Crystal record: DyCo3O6 (Cmmm)

The starting structure is that of SmB3O6 (C2/c), with Sm replaced by Dy, and B replaced by Co.

Method
VASP relaxed the atoms and the lattice in PBE+U, with PBE PAW potentials (O, Co, Dy_3), a 520 eV cutoff, Gaussian smearing of 0.05 eV, U = 3.32 eV on Co d and 5×5×5 k-points along the computed cell's own vectors. r2SCAN was run once at that geometry, with no U, from the same starting spins. The spins are collinear and spin–orbit coupling is left out, so no moment has an orbital part. An atom's moment is the part within a sphere round it, so the atoms' moments needn't add up to the cell's. In a test, such moments on V to Ni lay typically 0.2 to 0.4 μB from measured ordered moments. In a test, a search of spin orders like the one below ended with antiparallel spins for three in four known antiferromagnets, and with parallel ones for seven in eight ferromagnets.

Computing times, on virtual CPUs of a shared server
Method | k-points | Work | Runs | Total CPU time
PBE+U (VASP) | 5×5×5 | 1 cell of 20 atoms, relaxed | 15 | 22 h
r2SCAN (VASP) | 5×5×5 | 1 cell of 20 atoms, fixed geometry | 1 | 7.4 h
A total includes any relaxation, mostly from another method's geometry, and further runs for band edges, spin states, other properties or references, whose cells and meshes can differ.

The atoms moved far, or the cell changed much in shape, as it relaxed. So its bonds may not be those of the starting structure. The 4f electrons of Dy are frozen in the core, as in Dy³⁺, so no computed moment includes theirs. By Hund's rules the free ion has 10 μB, from spin and orbit together, and a crystal's field can lower that. The PBE+U formation energy is against the pure elements, each relaxed by the same method but with no U on Co. It includes the fitted corrections of Wang et al. (2021) that the Materials Project uses: −0.687 eV for each O and −1.638 eV for each Co. In a test on known compounds, such values lay typically 0.05 eV per atom from measured enthalpies, and over 0.18 in one case of ten. It doesn't show whether the crystal is stable against other compounds.

Results
Net spin moment of the 20-atom cell, without the 4f electrons of Dy: PBE+U gives 0.00 μB, r2SCAN gives 0.00 μB
Formation energy: PBE+U gives −1.894 eV/atom
Volume: PBE+U gives 11.20 Å³ per atom

In PBE+U the state given has antiparallel spins that cancel, and a gap at the computed k-points. Its spins started with sizes of 4 μB on Co. The crystal was first relaxed from a start with parallel spins, and two other patterns of signs were then tried at that geometry. The lower lay 90 meV per atom of Co below the first state, so it was relaxed in its turn and is the one given. The first had parallel spins, with a net moment of 19.98 μB for this cell. An order that wasn't tried may lie lower. The same was done from low starting moments on Co, which ended 30 meV per atom higher, with up to 1.9 μB on Co. The relaxation kept the symmetry of the atoms and their starting spins. Any distortions of under 0.02 Å were then averaged out. The crystal started in the space group C2/c and ended in Cmmm. That change may belong to this one state at 0 K, and need not be seen in a sample.

Structure
The crystal is orthorhombic (Cmmm). Its 20-atom cell in JSON:
{"lattice_angstrom": [[4.7284, -4.9272, -0.6132], [4.7284, 4.9272, -0.6132], [-4.2551, 0.0, 5.3576]], "species": ["O", "O", "O", "O", "O", "O", "O", "O", "O", "O", "O", "O", "Co", "Co", "Co", "Co", "Co", "Co", "Dy", "Dy"], "fractional": [[0.8775, 0.1225, 0.4452], [0.6225, 0.3775, 0.0548], [0.6225, 0.3775, 0.4452], [0.3775, 0.6225, 0.9452], [0.6608, 0.8392, 0.5], [0.1608, 0.3392, 0.0], [0.3392, 0.1608, 0.5], [0.8392, 0.6608, 0.0], [0.1225, 0.8775, 0.5548], [0.1225, 0.8775, 0.9452], [0.3775, 0.6225, 0.5548], [0.8775, 0.1225, 0.0548], [0.75, 0.75, 0.25], [0.25, 0.25, 0.25], [0.75, 0.25, 0.25], [0.25, 0.75, 0.75], [0.25, 0.25, 0.75], [0.75, 0.75, 0.75], [0.25, 0.75, 0.25], [0.75, 0.25, 0.75]]}

Spin moments in μB, without the 4f electrons of Dy, in the same order of atoms:
PBE+U: 0.01 0.01 0.01 −0.01 0.00 0.00 0.00 0.00 −0.01 −0.01 −0.01 0.01 3.02 3.02 1.92 −1.92 −3.02 −3.02 −0.02 0.02
r2SCAN: 0.03 0.03 0.03 −0.03 0.00 0.00 0.00 0.00 −0.03 −0.03 −0.03 0.03 2.92 2.92 1.86 −1.86 −2.92 −2.92 −0.02 0.02